Computed properties of CaYAuSn (F-43m)

The starting structure is a calculated one from the Alexandria database (agm001316240).

How was it computed?
r2SCAN: meta-GGA DFT (our DFT code), gave the structure
PBEsol: plane-wave DFT (our DFT code), relaxed for itself
PET-MAD-S 1.6: machine-learned potential, relaxed for itself
HSE06: hybrid DFT (our DFT code), relaxed for itself

Computing times, on virtual CPUs of a shared AMD EPYC server
Method | k-points | One run
r2SCAN (our DFT code) | 9×9×9 | 34 s on 1 CPU
r2SCAN (VASP) | 9×9×9 | not given
PBEsol (our DFT code) | 9×9×9 | 23 s on 1 CPU
SCAN+rVV10 (VASP) | 9×9×9 | not given
r2SCAN+SOC (our DFT code) | 9×9×9 | 50 s on 1 CPU
HSE06 (our DFT code) | 9×9×9 | 37 s on 8 CPUs
HSE03 (our DFT code) | 9×9×9 | 36 s on 8 CPUs
PET-MAD-S 1.6 | n/a | under 1 s on 1 CPU
One run is the wall time to compute the 4-atom cell from scratch, at fixed geometry with those k-points, plus any analysis of its bands, orbitals and charges, which differs between methods.

HSE06 tends to make a metal's bands too wide and its moments too large, so a GGA is often nearer to measurement. The density of states is a broadened average over interpolated bands, and can be 20% or more from the value at the Fermi level itself.

What does the calculation predict?
Property | Method and value
Formation energy (eV/atom) | r2SCAN gives −0.829, PBEsol gives −0.781, PET-MAD-S 1.6 gives −0.844, HSE06 gives −0.788
Bulk modulus (GPa) | PBEsol gives 66, PET-MAD-S 1.6 gives 61, HSE06 gives 60
Density of states within 0.4 eV of E_F (states/eV per atom) | r2SCAN gives 0.36, PBEsol gives 0.43, HSE06 gives 0.32
Shear modulus (GPa) | PBEsol gives 30, PET-MAD-S 1.6 gives 31, HSE06 gives 32

What is known of its stability?
At 0 K, PBEsol finds no imaginary vibration at the zone centre.

Where are the atoms?
The crystal is cubic (F-43m). Its primitive cell in POSCAR format:
CaYAuSn
1.0
0 3.7021 3.7021
3.7021 0 3.7021
3.7021 3.7021 0
Ca Y Sn Au
1 1 1 1
Direct
0 0 0
0.5 0.5 0.5
0.25 0.25 0.25
0.75 0.75 0.75